Trigonal CoPdNi3 from first principles

The starting structure is that of Ni (Fm-3m), with 1/5 of the Ni replaced by Co and 1/5 of the Ni replaced by Pd in one ordered arrangement.

How was it computed?
The geometry is from r2SCAN (our DFT code, 500 eV cutoff) under symmetry constraints. Values from PBEsol (our DFT code) and the machine-learned potential MACE-MPA-0 follow a separate relaxation.

Computing times, on virtual CPUs of a shared AMD EPYC server
Method | k-points | One run
r2SCAN (our DFT code) | 18×18×18 | 1.8 min on 8 CPUs
r2SCAN (VASP) | 18×18×18 | not given
PBEsol (our DFT code) | 18×18×18 | 3 min on 2 CPUs
r2SCAN (our DFT code, second run) | 18×18×18 | 2.5 min on 2 CPUs
MACE-MPA-0 | n/a | under 1 s on 1 CPU
PBEsol+DMFT (w2dynamics) | 16×16×16 | not given
One run is the wall time to compute the 5-atom cell from scratch, at fixed geometry with those k-points, plus any analysis of its bands, orbitals and charges, which differs between methods. DMFT's k-points and times are for primitive cells, which can have fewer atoms, and one run covers its bands and all the iterations of its loop.

r2SCAN tends to overstate a metal's moments. The density of states is a broadened average over interpolated bands, and can be 20% or more from the value at the Fermi level itself. Bulk CoPdNi3 was computed with parallel spins. At its relaxed geometry under PBEsol, one antiparallel start ends within 15 meV per magnetic atom, so the true order is left open.

Where are the atoms?
The crystal is trigonal (R3m). Its primitive cell in extended XYZ format, in Å:
5
Lattice="1.2751 2.2085 0 -1.2751 2.2085 0 0 -1.4723 10.3041" pbc="T T T"
Co 0 1.472 8.277
Ni 0 2.945 10.263
Ni 0 0 6.327
Ni 0 1.472 1.925
Pd 0 2.945 4.121

What does the calculation predict?
Property | r2SCAN | PBEsol | MACE-MPA-0
Formation energy (eV/atom) | 0.066 | 0.069 | 0.060
Spin moment per atom (μB) | 0.87 | 0.78 | n/a
Volume per atom (Å³) | 11.61 | 11.40 | 12.05
Bulk modulus (GPa) | n/a | 223 | 199
Density of states at E_F (states/eV per atom) | 1.10 | 1.32 | n/a
Shear modulus (GPa) | n/a | 100 | 91

It has no band gap in r2SCAN, and the states at the Fermi level are mainly Ni d. The force field EAM disagrees on the shear modulus, giving 61 GPa. Dynamical mean-field theory (PBEsol+DMFT in w2dynamics; U = 7.3 eV and J = 0.88 eV on Co d; U = 8.5 eV and J = 0.93 eV on Ni d; U = 5.1 eV and J = 0.7 eV on Pd d) describes the paramagnet at 600 K. Such results depend on U and J. The paramagnet is a metal whose quasiparticles are damped, so its mass enhancement is rough. It has a mass enhancement of 2.8 and unscreened d moments of up to 1.3 μB.

What is known of its stability?
At 0 K, PBEsol finds no imaginary vibration at the zone centre. In r2SCAN it is unstable against its elements.